Crystal record: TaW2Ru (Pm)

TaW2Ru was built from TaW2Mo (Pm) by replacing Mo by Ru.

How was it computed?
Structure relaxed by r2SCAN in our DFT code. Relaxed separately: the hybrid HSE06 (our DFT code).

Computing times, on virtual CPUs of a shared AMD EPYC server
Method | k-points | One run
r2SCAN (our DFT code) | 14×8×7 | 94 s on 1 CPU
MS-B86bl (VASP) | 14×8×7 | not given
r2SCAN+SOC (our DFT code) | 14×8×7 | 98 s on 2 CPUs
HSE06 (our DFT code) | 11×7×6 | 96 s on 2 CPUs
HSE12s (our DFT code) | 11×7×6 | 1.8 min on 2 CPUs
One run is the wall time to compute the 4-atom cell from scratch, at fixed geometry with those k-points, plus any analysis of its bands, orbitals and charges, which differs between methods.

The plasma energy is the unscreened one, from the bands' slopes on the Fermi surface, which was sampled on a fine grid of its own, and not on the k-mesh. It is not the plasmon's energy, which is shifted by transitions between bands. Among metals that have been measured, Drude fits to optical data mostly come within 10% of such values for simple and noble metals. They are up to about 40% lower for transition metals and their compounds, and lower still for strongly correlated ones. The mean over directions is a root mean square. Spin-orbit coupling can matter with Ta and W: in tests on metals with 5d elements, it lowered the plasma energy by 5% typically and 17% at most. The resistivity is only the part that phonons cause in a perfect, ordered crystal, by the Boltzmann equation with harmonic phonons and no thermal expansion. In tests, half of 74 compounds measured 1.1 to 2 times r2SCAN's value, or 1.2 to 2.1 times PBEsol's, in part from their defects. A quarter measured more, carbides often several times as much, and a few about a third less than was computed. Spin-orbit coupling is left out, and can matter with Ta or W: in tests with Ta, W, Re, Ir and Pt, leaving it out put the resistivity 4 to 36% low. The mean over directions is the inverse of the mean conductivity, and is near a polycrystal's value. HSE06 tends to make a metal's bands too wide and its moments too large, so a GGA is often nearer to measurement.

Where are the atoms?
The crystal is monoclinic (Pm). Its primitive cell in fractional coordinates:
a, b, c = 2.784, 4.425, 5.215 Å; α, β, γ = 90°, 100.23°, 90°
Ru 0.2446 0.5 0.7545
Ta 0.9937 0 0.9966
W 0.5066 0 0.4941
W 0.7417 0.5 0.258

What is known of its stability?
At 0 K, r2SCAN finds no imaginary vibration in a supercell of 120 atoms.

What does the calculation predict?
Property | Method and value
Formation energy (eV/atom) | r2SCAN gives 0.001, HSE06 gives −0.013
Volume per atom (Å³) | r2SCAN gives 15.81, HSE06 gives 15.70
Resistivity from phonons at 300 K (mean over directions), in μΩ cm | r2SCAN gives 33.01
Drude plasma energy (mean over directions), in eV | r2SCAN gives 5.76

It has no band gap in r2SCAN, and the states at the Fermi level are mainly W d and Ru d. It has none in HSE06 or HSE12s either.